Magnetic moments of Ti2Cr2Ni4Si7 (I4/mmm)

The starting structure is that of Ni4Ti4Ge7 (I4/mmm), with the Ti on one of its sites replaced by Cr, and Ge replaced by Si.

VASP relaxed the atoms and the lattice in PBE, with PBE PAW potentials (Si, Ti_pv, Cr_pv, Ni_pv), a 520 eV cutoff, Gaussian smearing of 0.1 eV and 6×6×6 k-points along the computed cell's own vectors. The spins are collinear and spin–orbit coupling is left out, so no moment has an orbital part. An atom's moment is the part within a sphere round it, so the atoms' moments needn't add up to the cell's. In a test, a search of spin orders like the one below ended with antiparallel spins for three in four known antiferromagnets, and with parallel ones for seven in eight ferromagnets.

Computing times, on virtual CPUs of a shared server
Method | k-points | Work | Runs | Total CPU time
PBE (VASP) | 6×6×6 | 1 cell of 30 atoms, relaxed | 5 | 24 h
A total includes any relaxation, mostly from another method's geometry, and further runs for band edges, spin states, other properties or references, whose cells and meshes can differ.

The PBE formation energy is against the pure elements, each relaxed by the same method, and has no fitted corrections. In a test on known compounds, such values lay typically 0.05 eV per atom from measured enthalpies, and over 0.18 in one case of ten. It doesn't show whether the crystal is stable against other compounds.

The crystal is tetragonal (I4/mmm). Its 30-atom cell in POSCAR format:
Ti2Cr2Ni4Si7
1.0
0 0 -4.8611
6.1985 -6.1985 -2.4306
-6.1985 -6.1985 2.4306
Si Ti Cr Ni
14 4 4 8
Direct
0.9049 0.5951 0.4049
0.0951 0.4049 0.5951
0.5 0.5951 0.5951
0.5 0.4049 0.4049
0.253 0 0
0.747 0 0
0.6973 0 0.3947
0.3027 0 0.6053
0.6973 0.6053 0
0.3027 0.3947 0
0.7139 0.2861 0.7139
0.2861 0.7139 0.2861
0 0.2861 0.2861
0 0.7139 0.7139
0.8683 0 0.7367
0.1317 0 0.2633
0.8683 0.2633 0
0.1317 0.7367 0
0.6779 0.8221 0.1779
0.3221 0.1779 0.8221
0.5 0.8221 0.8221
0.5 0.1779 0.1779
0.0994 0.5 0.1987
0.4006 0.5 0.8013
0.0994 0.8013 0.5
0.4006 0.1987 0.5
0.5994 0.8013 0.5
0.9006 0.1987 0.5
0.5994 0.5 0.1987
0.9006 0.5 0.8013

Spin moments in μB, in the same order of atoms:
PBE: 0.00 0.00 0.00 0.00 0.00 0.00 0.00 0.00 0.00 0.00 0.00 0.00 0.00 0.00 0.00 0.00 0.00 0.00 0.00 0.00 0.00 0.00 0.00 0.00 0.00 0.00 0.00 0.00 0.00 0.00

Property | Method and value
Net spin moment of the 30-atom cell | PBE gives 0.01 μB
Formation energy | PBE gives −0.493 eV/atom
Volume | PBE gives 12.45 Å³ per atom

In PBE the state given has no atom with a moment of 0.1 μB or more, and no gap or one of under 0.1 eV. Its spins started with sizes of 3 μB on Cr and 1.5 μB on Ni. The crystal was first relaxed from a start with parallel spins, and two other patterns of signs were then tried at that geometry. The first state is the one given. The nearest other had antiparallel spins that cancel, and lay within 1 meV per atom of Cr or Ni of it, above or below. So small a difference leaves the true order open. The relaxation kept the symmetry of the atoms and their starting spins. Any distortions of under 0.02 Å were then averaged out.